Relaxed structures: Ca2MnNi4Ge3

In Ca2MnNi4Ge3, one Ca atom in 6 was replaced by Sr or Y. All runs used one cell of 30 atoms, in which the atoms and the lattice relaxed.

Ca2MnNi4Ge3 (C222), spin-polarized, not the ground state, relaxed in PBEsol:
{"group": "C222", "cell": {"a": 5.601, "b": 5.609, "c": 9.975}, "sites": [["Ca", "4k", 0.25, 0.25, 0.2524], ["Ge", "2b", 0, 0.5, 0], ["Ge", "4k", 0.25, 0.25, 0.6277], ["Mn", "2a", 0, 0, 0], ["Ni", "2c", 0, 0.5, 0.5], ["Ni", "2d", 0, 0, 0.5], ["Ni", "4k", 0.25, 0.25, 0.8632]]}

Ca2MnNi4Ge3 (C222), spin-polarized, not the ground state, relaxed in r2SCAN:
{"group": "C222", "cell": {"a": 5.678, "b": 5.68, "c": 10.016}, "sites": [["Ca", "4k", 0.25, 0.25, 0.2546], ["Ge", "2b", 0, 0.5, 0], ["Ge", "4k", 0.25, 0.25, 0.6253], ["Mn", "2a", 0, 0, 0], ["Ni", "2c", 0, 0.5, 0.5], ["Ni", "2d", 0, 0, 0.5], ["Ni", "4k", 0.25, 0.25, 0.8607]]}

Sr substituting for Ca in Ca2MnNi4Ge3 (C222), 1 in 6, spin-polarized, not the ground state, relaxed in PBEsol:
30
Lattice="3.994 3.9959 0 -7.9917 3.9996 0 0 0 9.9306" pbc="T T T"
Ni -5.973 3.98 1.346
Ni -2.02 4.016 1.346
Ni 1.996 3.997 1.336
Ca -3.996 2.001 2.516
Sr -0.001 1.999 2.481
Ca -3.997 5.996 2.516
Ge -5.978 3.984 3.717
Ge -2.015 4.012 3.717
Ge 1.996 3.997 3.743
Ni -2.01 2.011 4.984
Ni -3.996 3.998 4.978
Ni -0.014 4.008 4.983
Ni -5.983 5.986 4.984
Ni -1.999 5.996 4.975
Ni -3.985 7.984 4.983
Ge -4.003 2.005 6.231
Ge -0.001 1.999 6.226
Ge -3.99 5.992 6.231
Ca -5.997 4.001 7.418
Ca -1.996 3.995 7.418
Ca 1.996 3.997 7.414
Ni -4.003 2.014 8.567
Ni -0.001 1.999 8.592
Ni -3.99 5.983 8.567
Ge -2.02 2.008 9.91
Mn -3.996 3.998 9.923
Mn -0.008 4.023 9.91
Ge -5.973 5.989 9.91
Ge -1.999 5.996 9.919
Mn -3.991 7.969 9.91

Sr substituting for Ca in Ca2MnNi4Ge3 (C222), 1 in 6, spin-polarized, not the ground state, relaxed in r2SCAN:
30
Lattice="4.0465 4.0488 0 -8.0914 4.0472 0 0 0 9.9821" pbc="T T T"
Ni -6.047 4.022 1.38
Ni 2.024 4.049 1.364
Ni -2.043 4.074 1.38
Sr 0 2.024 2.508
Ca -4.044 2.026 2.553
Ca -4.046 6.069 2.553
Ge -6.053 4.033 3.763
Ge 2.024 4.049 3.785
Ge -2.038 4.062 3.763
Ni -2.032 2.033 5.011
Ni -4.045 4.048 5.004
Ni -0.011 4.059 5.011
Ni -6.059 6.063 5.011
Ni -2.022 6.072 5.001
Ni -4.034 8.086 5.011
Ge -4.051 2.028 6.238
Ge 0 2.024 6.243
Ge -4.04 6.067 6.238
Ca -6.07 4.049 7.435
Ca -2.021 4.046 7.435
Ca 2.024 4.049 7.433
Ni -4.054 2.039 8.584
Ni 0 2.024 8.617
Ni -4.037 6.056 8.584
Ge -2.048 2.034 9.958
Mn -4.045 4.048 9.974
Mn -0.008 4.079 9.958
Ge -6.043 6.061 9.958
Ge -2.022 6.072 9.969
Mn -4.036 8.065 9.958

Y substituting for Ca in Ca2MnNi4Ge3 (C222), 1 in 6, spin-polarized, not the ground state, relaxed in PBEsol:
30
Lattice="3.9475 3.9475 0 -7.9036 3.956 0 0 0 10.0057" pbc="T T T"
Ge -1.969 1.973 0.008
Ge 1.966 1.977 0.008
Mn -3.953 3.953 0.009
Mn -0.006 3.954 0.002
Ge -1.979 5.927 0.006
Mn -3.953 7.9 0.002
Ni -1.963 3.943 1.382
Ni 1.972 3.949 1.37
Ni -5.943 3.963 1.382
Ca -3.959 1.982 2.527
Y -0.001 1.975 2.506
Ca -3.948 5.925 2.527
Ge -1.965 3.939 3.725
Ge 1.972 3.949 3.699
Ge -5.942 3.968 3.725
Ni -0.011 0.01 4.997
Ni -1.967 1.965 4.995
Ni 1.964 1.986 4.995
Ni 0.008 3.94 4.997
Ni -3.953 3.953 4.997
Ni -1.979 5.927 5.001
Ge -0.001 1.975 6.293
Ge -3.962 5.933 6.28
Ge 0.003 5.92 6.28
Ca 1.972 3.949 7.486
Ca -5.929 3.951 7.478
Ca -1.977 3.955 7.478
Ni -3.946 1.987 8.638
Ni -0.001 1.975 8.639
Ni -3.96 5.919 8.638

Y substituting for Ca in Ca2MnNi4Ge3 (C222), 1 in 6, spin-polarized, not the ground state, relaxed in r2SCAN:
30
Lattice="4.0033 4.0052 0 -8.0114 4.01 0 0 0 10.0251" pbc="T T T"
Ge -1.989 2 0.008
Ge 1.988 2.006 0.008
Mn -4.007 4.008 0.012
Mn -0.002 4.014 0
Ge -2.005 6.011 0.004
Mn -4.008 8.008 0
Ni -6.027 4.02 1.403
Ni -1.986 3.997 1.403
Ni 2.001 4.006 1.393
Y -0.001 2.003 2.537
Ca -4 6.009 2.553
Ca -0.01 6.013 2.553
Ge 2.001 4.006 3.73
Ge -6.023 4.023 3.755
Ge -1.99 3.994 3.755
Ni -0.011 0.009 5.01
Ni -1.993 1.993 5.005
Ni 1.992 2.013 5.005
Ni -4.007 4.008 5.005
Ni 0.009 3.997 5.01
Ni -2.005 6.011 5.01
Ge -3.998 2.002 6.269
Ge -0.001 2.003 6.281
Ge -4.015 6.015 6.269
Ca -6.01 4.004 7.471
Ca -2.003 4.013 7.471
Ca 2.001 4.006 7.479
Ni -3.996 2.016 8.634
Ni -0.001 2.003 8.633
Ni -4.017 6.001 8.634
